Orthorhombic AgSbCrO4 from first principles

The starting structure is that of LiFeSbO4 (Imma), with Fe replaced by Cr, and Li replaced by Ag.

Method
VASP relaxed the atoms and the lattice in PBE+U, with PBE PAW potentials (O, Cr_pv, Ag, Sb), a 520 eV cutoff, Gaussian smearing of 0.05 eV, U = 3.7 eV on Cr d and 5×5×5 k-points along the computed cell's own vectors. r2SCAN was run once at that geometry, with no U, from the same starting spins. Its potential for Cr has the 3p shell in the core. The spins are collinear and spin–orbit coupling is left out, so no moment has an orbital part. An atom's moment is the part within a sphere round it, so the atoms' moments needn't add up to the cell's. In a test, such moments on V to Ni lay typically 0.2 to 0.4 μB from measured ordered moments. In a test, a search of spin orders like the one below ended with antiparallel spins for three in four known antiferromagnets, and with parallel ones for seven in eight ferromagnets.

Computing times, on virtual CPUs of a shared Intel Xeon server
Method | k-points | Work | Runs | Total CPU time
PBE+U (VASP) | 5×5×5 | 1 cell of 14 atoms, relaxed | 9 | 3.8 h
r2SCAN (VASP) | 5×5×5 | 1 cell of 14 atoms, fixed geometry | 1 | 48 min
A total includes any relaxation, mostly from another method's geometry, and further runs for band edges, spin states, other properties or references, whose cells and meshes can differ.

The PBE+U formation energy is against the pure elements, each relaxed by the same method but with no U on Cr. It includes the fitted corrections of Wang et al. (2021) that the Materials Project uses: −0.687 eV for each O and −1.999 eV for each Cr. In a test on known compounds, such values lay typically 0.05 eV per atom from measured enthalpies, and over 0.18 in one case of ten. It doesn't show whether the crystal is stable against other compounds.

Structure
The crystal is orthorhombic (Imma). Its 14-atom cell in POSCAR format:
AgSbCrO4
1.0
-3.0326 3.1397 5.1093
3.0326 -3.1397 5.1093
3.0326 3.1397 -5.1093
O Cr Ag Sb
8 2 2 2
Direct
0.2453 0.7158 0.9705
0.2453 0.2747 0.5295
0.7547 0.7253 0.4705
0.7547 0.2842 0.0295
0.6599 0.6962 0.9636
0.2326 0.6962 0.5364
0.3401 0.3038 0.0364
0.7674 0.3038 0.4636
0.5 0 0
0.5 0.5 0.5
0.0867 0.8367 0.25
0.9133 0.1633 0.75
0.5 0.5 0
0 0.5 0.5

Spin moments in μB, in the same order of atoms:
PBE+U: 0.00 0.00 0.00 0.00 0.00 0.00 0.00 0.00 3.70 −3.70 0.00 0.00 0.00 0.00
r2SCAN: 0.00 0.00 0.00 0.00 0.00 0.00 0.00 0.00 3.63 −3.63 0.00 0.00 0.00 0.00

Results
Property | Method and value
Net spin moment of the 14-atom cell | PBE+U gives 0.00 μB, r2SCAN gives 0.00 μB
Formation energy | PBE+U gives −1.569 eV/atom
Volume | PBE+U gives 13.90 Å³ per atom

In PBE+U the state given has antiparallel spins that cancel, and a gap at the computed k-points. Its spins started with sizes of 4 μB on Cr. The crystal was first relaxed from a start with parallel spins, and two other patterns of signs were then tried at that geometry. The lower lay 30 meV per atom of Cr below the first state, so it was relaxed in its turn and is the one given. The first had parallel spins, with a net moment of 7.98 μB for this cell. An order that wasn't tried may lie lower. The relaxation kept the symmetry of the atoms and their starting spins. Any distortions of under 0.02 Å were then averaged out.